SrPbHfNbO6 (P4/nmm)

This crystal was modelled from Ba2HfNbO6 (Fm-3m) by replacing 50% of the Ba by Pb in an ordered pattern, then rearranging the Pb and Ba atoms into a pattern of space group P4/nmm, then replacing Ba by Sr.

The geometry is from r2SCAN (VASP, 520 eV cutoff) under symmetry constraints. Values from the machine-learned potential MACE-MPA-0 follow a separate relaxation.

Computing times, on virtual CPUs of a shared Intel Xeon server
Method | k-points | One run
r2SCAN (VASP) | 6×6×4 | not given
r2SCAN (GPAW) | 6×6×4 | 15 min on 8 CPUs
v2-sregTM (VASP) | 6×6×4 | not given
MACE-MPA-0 | n/a | under 1 s on 1 CPU
PBEsol+DMFT (w2dynamics) | 6×6×4 | not given
One run is the wall time to compute the 20-atom cell from scratch, at fixed geometry with those k-points, plus any analysis of its bands, orbitals and charges, which differs between methods. DMFT's k-points and times are for primitive cells, which can have fewer atoms, and one run covers its bands and all the iterations of its loop.

A machine-learned potential finds that this structure, once disturbed, distorts and gains at least 11 meV per atom. The density of states is a broadened average over interpolated bands, and can be 20% or more from the value at the Fermi level itself.

The crystal is tetragonal (P4/nmm). Its primitive cell in POSCAR format:
SrPbHfNbO6
1.0
-4.0765 0 4.0765
-4.0765 0 -4.0765
0 -8.1768 0
O Nb Pb Sr Hf
12 2 2 2 2
Direct
0.2471 0.2471 0.4933
0.7471 0.7471 0.0067
0.7529 0.7529 0.4933
0.2529 0.2529 0.0067
0 0 0.7442
0.5 0.5 0.2499
0 0 0.2501
0.5 0.5 0.7558
0.7529 0.2471 0.4933
0.2529 0.7471 0.0067
0.2471 0.7529 0.4933
0.7471 0.2529 0.0067
0 0 0.4953
0.5 0.5 0.0047
0 0.5 0.75
0.5 0 0.75
0.5 0 0.25
0 0.5 0.25
0 0 0.9984
0.5 0.5 0.5016

Property | r2SCAN | MACE-MPA-0
Formation energy (eV/atom) | −2.942 | −2.789
Volume per atom (Å³) | 13.59 | 14.04
Density of states within 0.4 eV of E_F (states/eV per atom) | 0.36 | n/a

It has no band gap in r2SCAN. Dynamical mean-field theory (PBEsol+DMFT in w2dynamics; U = 3.1 eV and J = 0.48 eV on Nb d; a static U of 8 eV on O p) describes the paramagnet at 600 K. Such results depend on U and J, and some true Mott insulators stay metals. The paramagnet is a Fermi liquid. It has a mass enhancement of 1.4 and no large unscreened d moment.

At 0 K, MACE-MPA-0 finds it unstable, with imaginary vibration at the zone centre (down to 118i cm⁻¹).